Relaxed structures: Zr6TiV3Ag2

The Ti and V atoms of Zr6TiV3Ag2 were arranged in different patterns on the sites that they share. All patterns used one cell of 24 atoms with 8 of these sites, and the atoms and the lattice relaxed.

Zr6TiV3Ag2 (Cmmm), spin-polarized, relaxed in r2SCAN (doubtful):
{"group": "Cmmm", "cell": {"a": 6.701, "b": 21.159, "c": 6.709}, "sites": [["Ag", "2a", 0, 0, 0], ["Ag", "2b", 0, 0.5, 0], ["Ag", "2c", 0, 0.5, 0.5], ["Ag", "2d", 0, 0, 0.5], ["Ti", "4j", 0, 0.1688, 0.5], ["V", "4i", 0, 0.1674, 0], ["V", "4i", 0, 0.3342, 0], ["V", "4j", 0, 0.3312, 0.5], ["Zr", "8m", 0.25, 0.25, 0.243], ["Zr", "16r", 0.2464, 0.4119, 0.2471]]}

Zr6TiV3Ag2 (Cmcm), spin-polarized, not the ground state, relaxed in r2SCAN (doubtful):
{"group": "Cmcm", "cell": {"a": 6.74, "b": 20.912, "c": 6.755}, "sites": [["Ag", "4c", 0, 0.0022, 0.75], ["Ag", "4c", 0, 0.4962, 0.25], ["Ti", "4c", 0, 0.1657, 0.75], ["V", "4c", 0, 0.1662, 0.25], ["V", "4c", 0, 0.3312, 0.75], ["V", "4c", 0, 0.3337, 0.25], ["Zr", "8d", 0.25, 0.25, 0], ["Zr", "16h", 0.2441, 0.4121, 0.5073]]}

Zr6TiV3Ag2 (Pmm2), spin-polarized, relaxed in PBEsol (doubtful):
{"group": "Pmm2", "cell": {"a": 3.216, "b": 6.475, "c": 10.64}, "sites": [["Ag", "1c", 0.5, 0, 0.5084], ["Ag", "1d", 0.5, 0.5, 0.4949], ["Ti", "1d", 0.5, 0.5, 0.1523], ["V", "1c", 0.5, 0, 0.1573], ["V", "1c", 0.5, 0, 0.8315], ["V", "1d", 0.5, 0.5, 0.8461], ["Zr", "2g", 0, 0.2414, 0.9917], ["Zr", "2g", 0, 0.2417, 0.3193], ["Zr", "2g", 0, 0.255, 0.6837]]}
